Relaxed structures: LaAlGe

In LaAlGe, every Ge atom was replaced by Si or Pb. Each began in the structure of LaAlGe, and the atoms and the lattice relaxed within its symmetry.

LaAlGe (I41md), relaxed in PBEsol (Quantum ESPRESSO):
{"group": "I4_1md", "cell": {"a": 4.31, "c": 14.733}, "sites": [["Al", "4a", 0, 0, 0.8329], ["Ge", "4a", 0, 0, 0.6663], ["La", "4a", 0, 0, 0.2493]]}

LaAlSi (I41md), relaxed in PBEsol (Quantum ESPRESSO):
{"group": "I4_1md", "cell": {"a": 4.27, "c": 14.614}, "sites": [["Al", "4a", 0, 0, 0.8329], ["La", "4a", 0, 0, 0.2493], ["Si", "4a", 0, 0, 0.6663]]}

LaAlPb (I41md), unstable to distortion according to a learned potential, relaxed in PBEsol (Quantum ESPRESSO):
{"group": "I4_1md", "cell": {"a": 4.51, "c": 16.038}, "sites": [["Al", "4a", 0, 0, 0.8318], ["La", "4a", 0, 0, 0.2494], ["Pb", "4a", 0, 0, 0.6672]]}

LaAlPb (I41md), unstable to distortion according to a learned potential, relaxed in LDA (VASP):
{"group": "I4_1md", "cell": {"a": 4.478, "c": 16.051}, "sites": [["Al", "4a", 0, 0, 0.8316], ["La", "4a", 0, 0, 0.2495], ["Pb", "4a", 0, 0, 0.6674]]}

LaAlPb (I41md), held on the lattice of LaAlGe, relaxed in PBEsol (Quantum ESPRESSO):
{"group": "I4_1md", "cell": {"a": 4.31, "c": 14.733}, "sites": [["Al", "4a", 0, 0, 0.8335], ["La", "4a", 0, 0, 0.2489], ["Pb", "4a", 0, 0, 0.6661]]}

LaAlPb (I41md), held on the lattice of LaAlGe, relaxed in LDA (VASP):
{"group": "I4_1md", "cell": {"a": 4.282, "c": 14.67}, "sites": [["Al", "4a", 0, 0, 0.8334], ["La", "4a", 0, 0, 0.2489], ["Pb", "4a", 0, 0, 0.6662]]}
